Relaxed structures: CdSe

Films of CdSe with (11-20) faces were cut to different thicknesses. Each has the bulk's composition, and bare surfaces. The in-plane lattice was held at the bulk's, and all atoms relaxed.

The (11-20) surface of CdSe (P63mc), 4.3 Å film, relaxed in PBEsol (GPAW):
8
Lattice="7.0126 0 0 0 7.4402 0 0 0 15.1558" pbc="T T F"
Se 4.491 1.214 6.289
Se 0.984 6.227 6.289
Cd 6.868 0.903 7.229
Cd 3.361 6.537 7.229
Cd 3.361 2.817 7.927
Cd 6.868 4.623 7.927
Se 0.984 2.507 8.867
Se 4.491 4.934 8.867

The (11-20) surface of CdSe (P63mc), 6.5 Å film, relaxed in PBEsol (GPAW):
12
Lattice="7.0126 0 0 0 7.4402 0 0 0 17.3117" pbc="T T F"
Se 4.401 1.413 6.348
Se 0.895 6.027 6.348
Cd 6.816 0.821 6.945
Cd 3.31 6.619 6.945
Se 0.965 2.443 8.656
Cd 3.663 2.44 8.656
Cd 0.157 5 8.656
Se 4.471 4.997 8.656
Cd 6.816 0.821 10.366
Cd 3.31 6.619 10.366
Se 4.401 1.413 10.964
Se 0.895 6.027 10.964

The (11-20) surface of CdSe (P63mc), 8.6 Å film, relaxed in PBEsol (GPAW):
16
Lattice="7.0126 0 0 0 7.4402 0 0 0 19.4675" pbc="T T F"
Se 4.393 1.351 6.316
Se 0.886 6.089 6.316
Cd 6.778 0.822 7.074
Cd 3.272 6.618 7.074
Cd 3.597 2.469 8.522
Cd 0.091 4.971 8.522
Se 0.936 2.462 8.721
Se 4.442 4.978 8.721
Se 4.442 1.258 10.747
Se 0.936 6.182 10.747
Cd 0.091 1.251 10.945
Cd 3.597 6.19 10.945
Cd 3.272 2.898 12.394
Cd 6.778 4.542 12.394
Se 0.886 2.369 13.151
Se 4.393 5.071 13.151
